Relaxed structures: TiAl

In TiAl, every Ti atom was replaced by Nb or Sb. Each began in the structure of TiAl, and the atoms and the lattice relaxed within its symmetry.

TiAl (I41/amd), relaxed in PBE (Quantum ESPRESSO):
{"group": "I4_1/amd", "origin": 2, "cell": {"a": 3.856, "c": 8.826}, "sites": [["Al", "4b", 0, 0.25, 0.375], ["Ti", "4a", 0, 0.25, 0.875]]}

NbAl (I41/amd), relaxed in PBE (Quantum ESPRESSO):
{"group": "I4_1/amd", "origin": 2, "cell": {"a": 3.941, "c": 8.722}, "sites": [["Al", "4b", 0, 0.25, 0.375], ["Nb", "4a", 0, 0.25, 0.875]]}

SbAl (I41/amd), unstable to distortion according to a learned potential, relaxed in PBE (Quantum ESPRESSO):
{"group": "I4_1/amd", "origin": 2, "cell": {"a": 4.086, "c": 11.17}, "sites": [["Al", "4b", 0, 0.25, 0.375], ["Sb", "4a", 0, 0.25, 0.875]]}

SbAl (I41/amd), unstable to distortion according to a learned potential, relaxed in PBEsol (VASP):
{"group": "I4_1/amd", "origin": 2, "cell": {"a": 4.058, "c": 10.865}, "sites": [["Al", "4b", 0, 0.25, 0.375], ["Sb", "4a", 0, 0.25, 0.875]]}

SbAl (I41/amd), held on the lattice of TiAl, relaxed in PBE (Quantum ESPRESSO):
{"group": "I4_1/amd", "origin": 2, "cell": {"a": 3.856, "c": 8.826}, "sites": [["Al", "4b", 0, 0.25, 0.375], ["Sb", "4a", 0, 0.25, 0.875]]}
